Orthorhombic Sc4AlGaN6 from first principles

This crystal was modelled from Sc2InN3 (Immm; itself made from ScN by substitution) by replacing In by Ga, then making a 2 + 2 superlattice of Ga and Al (001) planes ({110} on the underlying cubic axes).

PBE: plane-wave DFT (VASP), gave the structure
PET-MAD-S 1.6+D3(BJ): machine-learned potential, relaxed for itself
MS2: meta-GGA DFT (VASP), at the PBE geometry

Computing times, on virtual CPUs of a shared server
Method | k-points | One run
PBE (VASP) | 6×5×1 | 5.8 min on 2 CPUs
MS2 (VASP) | 6×5×1 | 9.6 min on 4 CPUs
PET-MAD-S 1.6+D3(BJ) | n/a | under 1 s on 1 CPU
One run is the wall time to compute the 24-atom cell from scratch, at fixed geometry with those k-points, plus any analysis of its bands, orbitals and charges, which differs between methods.

Orthorhombic, Pmmn (No. 59, origin choice 1), with a = 3.114 Å, b = 4.489 Å, c = 18.571 Å
N 2b (1/2, 0, 0.4529), 2b (0, 1/2, 0.0440), 2b (0, 1/2, 0.2072), 2b (1/2, 0, 0.2983), 2b (0, 1/2, 0.3762), 2b (1/2, 0, 0.1263)
Sc 2a (0, 0, 0.5414), 2a (0, 0, 0.0427), 2a (0, 0, 0.2096), 2a (0, 0, 0.7062)
Al 2a (0, 0, 0.3758)
Ga 2a (0, 0, 0.8742)

At 0 K, PET-MAD-S 1.6+D3(BJ) finds no imaginary vibration at the zone centre.

Property | Method and value
Band gap (eV) | PBE gives 0.66, MS2 gives 1.01
Formation energy (eV/atom) | PBE gives −1.398, PET-MAD-S 1.6+D3(BJ) gives −1.780
Volume per atom (Å³) | PBE gives 10.82, PET-MAD-S 1.6+D3(BJ) gives 10.42
Bulk modulus (GPa) | PET-MAD-S 1.6+D3(BJ) gives 212
Harmonic-mean electron mass (m_e) | PBE gives 0.355
Harmonic-mean hole mass (m_e) | PBE gives 0.41

In PBE the gap is direct in this ordered cell; the valence edge is mainly N p; the conduction edge is mainly Sc d.